Relaxed structures: ScIn2N3

In ScIn2N3, every In atom was replaced by Al or Ga. Each began in the structure of ScIn2N3, and the atoms and the lattice relaxed within its symmetry.

ScIn2N3 (Imm2), relaxed in PBEsol (VASP):
{"group": "Imm2", "cell": {"a": 3.506, "b": 10.477, "c": 4.921}, "sites": [["In", "4d", 0, 0.3345, 0.9992], ["N", "2b", 0, 0.5, 0.7356], ["N", "4d", 0, 0.1623, 0.7568], ["Sc", "2a", 0, 0, 0.0024]]}

ScAl2N3 (Imm2), relaxed in PBEsol (VASP):
{"group": "Imm2", "cell": {"a": 3.19, "b": 9.692, "c": 4.523}, "sites": [["Al", "4d", 0, 0.3301, 0.0012], ["N", "2b", 0, 0.5, 0.2137], ["N", "4d", 0, 0.1783, 0.2663], ["Sc", "2a", 0, 0, 0.0012]]}

ScGa2N3 (Imm2), relaxed in r2SCAN (VASP):
{"group": "Imm2", "cell": {"a": 3.271, "b": 9.869, "c": 4.62}, "sites": [["Ga", "4d", 0, 0.3311, 0.001], ["N", "2b", 0, 0.5, 0.2249], ["N", "4d", 0, 0.175, 0.2618], ["Sc", "2a", 0, 0, 0.9995]]}

ScGa2N3 (Imm2), held on the lattice of ScIn2N3, relaxed in r2SCAN (VASP):
{"group": "Imm2", "cell": {"a": 3.52, "b": 10.522, "c": 4.946}, "sites": [["Ga", "4d", 0, 0.3307, 0.9965], ["N", "2b", 0, 0.5, 0.7688], ["N", "4d", 0, 0.1735, 0.7413], ["Sc", "2a", 0, 0, 0.0056]]}

ScGa2N3 (Imm2), held on the lattice of ScIn2N3, relaxed in PBEsol (VASP):
{"group": "Imm2", "cell": {"a": 3.506, "b": 10.477, "c": 4.921}, "sites": [["Ga", "4d", 0, 0.3309, 0.0033], ["N", "2b", 0, 0.5, 0.233], ["N", "4d", 0, 0.1728, 0.2578], ["Sc", "2a", 0, 0, 0.9948]]}
